Relaxed structures: NaHgPS4

In NaHgPS4, every P atom was replaced by Sb or Bi. Each began in the structure of NaHgPS4, and the atoms and the lattice relaxed within its symmetry.

NaHgPS4 (I-4), relaxed in r2SCAN (our DFT code):
{"group": "I-4", "cell": {"a": 6.407, "c": 9.151}, "sites": [["Hg", "2b", 0, 0, 0.5], ["Na", "2a", 0, 0, 0], ["P", "2d", 0, 0.5, 0.75], ["S", "8g", 0.1866, 0.2923, 0.6404]]}

NaHgPS4 (I-4), relaxed in LDA (GPAW):
{"group": "I-4", "cell": {"a": 6.224, "c": 9.06}, "sites": [["Hg", "2b", 0, 0, 0.5], ["Na", "2a", 0, 0, 0], ["P", "2d", 0, 0.5, 0.75], ["S", "8g", 0.1948, 0.2843, 0.6442]]}

NaHgPS4 (I-4), relaxed in r2SCAN+SOC (our DFT code):
{"group": "I-4", "cell": {"a": 6.388, "c": 9.154}, "sites": [["Hg", "2b", 0, 0, 0.5], ["Na", "2a", 0, 0, 0], ["P", "2d", 0, 0.5, 0.75], ["S", "8g", 0.1866, 0.2908, 0.6406]]}

NaHgSbS4 (I-4), relaxed in PBEsol (our DFT code):
{"group": "I-4", "cell": {"a": 6.464, "c": 9.659}, "sites": [["Hg", "2b", 0, 0, 0.5], ["Na", "2a", 0, 0, 0], ["S", "8g", 0.2136, 0.2575, 0.637], ["Sb", "2d", 0, 0.5, 0.75]]}

NaHgSbS4 (I-4), relaxed in LDA (GPAW):
{"group": "I-4", "cell": {"a": 6.31, "c": 9.491}, "sites": [["Hg", "2b", 0, 0, 0.5], ["Na", "2a", 0, 0, 0], ["S", "8g", 0.2226, 0.2527, 0.6408], ["Sb", "2d", 0, 0.5, 0.75]]}

NaHgSbS4 (I-4), relaxed in r2SCAN+SOC (our DFT code):
{"group": "I-4", "cell": {"a": 6.525, "c": 9.643}, "sites": [["Hg", "2b", 0, 0, 0.5], ["Na", "2a", 0, 0, 0], ["S", "8g", 0.2109, 0.2624, 0.6349], ["Sb", "2d", 0, 0.5, 0.75]]}

NaHgBiS4 (I-4), relaxed in PBEsol (our DFT code):
{"group": "I-4", "cell": {"a": 6.476, "c": 9.851}, "sites": [["Bi", "2d", 0, 0.5, 0.75], ["Hg", "2b", 0, 0, 0.5], ["Na", "2a", 0, 0, 0], ["S", "8g", 0.2231, 0.2456, 0.6348]]}

NaHgBiS4 (I-4), relaxed in LDA (GPAW):
{"group": "I-4", "cell": {"a": 6.308, "c": 9.618}, "sites": [["Bi", "2d", 0, 0.5, 0.75], ["Hg", "2b", 0, 0, 0.5], ["Na", "2a", 0, 0, 0], ["S", "8g", 0.2342, 0.2386, 0.6403]]}

NaHgBiS4 (I-4), relaxed in r2SCAN+SOC (our DFT code):
{"group": "I-4", "cell": {"a": 6.56, "c": 9.789}, "sites": [["Bi", "2d", 0, 0.5, 0.75], ["Hg", "2b", 0, 0, 0.5], ["Na", "2a", 0, 0, 0], ["S", "8g", 0.22, 0.2507, 0.6325]]}

NaHgSbS4 (I-4), held on the lattice of NaHgPS4, relaxed in r2SCAN (our DFT code):
{"group": "I-4", "cell": {"a": 6.407, "c": 9.151}, "sites": [["Hg", "2b", 0, 0, 0.5], ["Na", "2a", 0, 0, 0], ["S", "8g", 0.2237, 0.2553, 0.6416], ["Sb", "2d", 0, 0.5, 0.75]]}

NaHgSbS4 (I-4), held on the lattice of NaHgPS4, relaxed in PBEsol (our DFT code):
{"group": "I-4", "cell": {"a": 6.341, "c": 9.161}, "sites": [["Hg", "2b", 0, 0, 0.5], ["Na", "2a", 0, 0, 0], ["S", "8g", 0.2263, 0.2486, 0.6444], ["Sb", "2d", 0, 0.5, 0.75]]}

NaHgSbS4 (I-4), held on the lattice of NaHgPS4, relaxed in LDA (GPAW):
{"group": "I-4", "cell": {"a": 6.223, "c": 9.062}, "sites": [["Hg", "2b", 0, 0, 0.5], ["Na", "2a", 0, 0, 0], ["S", "8g", 0.2327, 0.2451, 0.6475], ["Sb", "2d", 0, 0.5, 0.75]]}

NaHgSbS4 (I-4), held on the lattice of NaHgPS4, relaxed in r2SCAN+SOC (our DFT code):
{"group": "I-4", "cell": {"a": 6.388, "c": 9.154}, "sites": [["Hg", "2b", 0, 0, 0.5], ["Na", "2a", 0, 0, 0], ["S", "8g", 0.2238, 0.2537, 0.6418], ["Sb", "2d", 0, 0.5, 0.75]]}
